Crystal record: CoCuAl5 (Cm)

This crystal was modelled from CoNiAl5 (Cm; itself made from Al by substitution) by replacing Ni by Cu.

How was it computed?
PBEsol: plane-wave DFT (VASP), gave the structure

Computing times, on virtual CPUs of a shared server
Method | k-points | One run
PBEsol (VASP) | 15×15×5 | 2.3 min on 4 CPUs
r2SCAN (VASP) | 15×15×5 | 7.5 min on 8 CPUs
One run is the wall time to compute the 7-atom cell from scratch, at fixed geometry with those k-points, plus any analysis of its bands, orbitals and charges, which differs between methods.

The density of states is a broadened average over interpolated bands, and can be 20% or more from the value at the Fermi level itself. The properties listed below are for a state with no moment on Co.

What does the calculation predict?
Method | Formation energy (eV/atom) | Volume per atom (Å³) | Density of states at E_F (states/eV per atom)
PBEsol | −0.131 | 14.02 | 0.44

It has no band gap in PBEsol. The machine-learned potential MACE-MPA-0 has no result, as it relaxes the crystal to another structure.

Where are the atoms?
The crystal is monoclinic (Cm). Its primitive cell in JSON:
{"lattice_angstrom": [[4.3902, -1.3948, 0.1218], [4.3902, 1.3948, 0.1218], [-0.5768, 0.0, 7.9959]], "species": ["Al", "Al", "Al", "Al", "Al", "Co", "Cu"], "fractional": [[0.5821, 0.5821, 0.2639], [0.1224, 0.1224, 0.5799], [0.6964, 0.6964, 0.8591], [0.312, 0.312, 0.115], [0.8514, 0.8514, 0.435], [0.0215, 0.0215, 0.0163], [0.4143, 0.4143, 0.7308]]}